Relaxed structures: NbWMo2

One point defect at a time was put into NbWMo2: Mo vacancy (14-fold site); Mo vacancy (8-fold site); W vacancy. The perfect cell has 36 atoms. Its lattice was held, and the atoms relaxed.

A neutral Mo vacancy (14-fold site) in NbWMo2 (Cmm2), 36-atom cell, relaxed in PBE:
{"group": "Cmm2", "cell": {"a": 9.577, "b": 13.586, "c": 9.063}, "sites": [["Mo", "2b", 0, 0.5, 0.4984], ["Mo", "4d", 0.1652, 0, 0.4977], ["Mo", "4d", 0.1665, 0.5, 0.2573], ["Mo", "4e", 0, 0.165, 0.4974], ["Mo", "4e", 0, 0.3325, 0.2567], ["Mo", "8f", 0.1665, 0.1663, 0.2576], ["Mo", "8f", 0.1677, 0.3335, 0.498], ["Nb", "2b", 0, 0.5, 0.9996], ["Nb", "4d", 0.164, 0, 0.0048], ["Nb", "4e", 0, 0.1685, 0.0016], ["Nb", "8f", 0.1677, 0.3342, 0.0019], ["W", "2a", 0, 0, 0.7437], ["W", "4d", 0.1677, 0.5, 0.7418], ["W", "4e", 0, 0.3329, 0.742], ["W", "8f", 0.1665, 0.1667, 0.7434]]}

A neutral Mo vacancy (8-fold site) in NbWMo2 (Cmm2), 36-atom cell, relaxed in PBE:
{"group": "Cmm2", "cell": {"a": 9.577, "b": 13.586, "c": 9.063}, "sites": [["Mo", "2b", 0, 0.5, 0.256], ["Mo", "4d", 0.1636, 0, 0.2601], ["Mo", "4d", 0.1668, 0.5, 0.4991], ["Mo", "4e", 0, 0.1653, 0.2593], ["Mo", "4e", 0, 0.3327, 0.4991], ["Mo", "8f", 0.1677, 0.3339, 0.2569], ["Mo", "8f", 0.1678, 0.1668, 0.4991], ["Nb", "2a", 0, 0, 0.0008], ["Nb", "4d", 0.1674, 0.5, 0.0011], ["Nb", "4e", 0, 0.3324, 0.0011], ["Nb", "8f", 0.1666, 0.1661, 0.0009], ["W", "2b", 0, 0.5, 0.7439], ["W", "4d", 0.1634, 0, 0.7394], ["W", "4e", 0, 0.1659, 0.7408], ["W", "8f", 0.1675, 0.334, 0.7431]]}

A neutral W vacancy in NbWMo2 (Cmm2), 36-atom cell, relaxed in PBE:
{"group": "Cmm2", "cell": {"a": 9.577, "b": 13.586, "c": 9.063}, "sites": [["Mo", "2a", 0, 0, 0.2562], ["Mo", "2b", 0, 0.5, 0.4994], ["Mo", "4d", 0.165, 0, 0.5016], ["Mo", "4d", 0.1682, 0.5, 0.2584], ["Mo", "4e", 0, 0.1649, 0.5009], ["Mo", "4e", 0, 0.3326, 0.258], ["Mo", "8f", 0.1664, 0.1667, 0.2564], ["Mo", "8f", 0.1677, 0.3336, 0.5003], ["Nb", "2b", 0, 0.5, 0.0022], ["Nb", "4d", 0.1636, 0, 0.9961], ["Nb", "4e", 0, 0.1688, 0.0008], ["Nb", "8f", 0.1679, 0.3344, 0.9998], ["W", "4d", 0.1665, 0.5, 0.7426], ["W", "4e", 0, 0.3325, 0.7432], ["W", "8f", 0.1658, 0.1658, 0.7424]]}
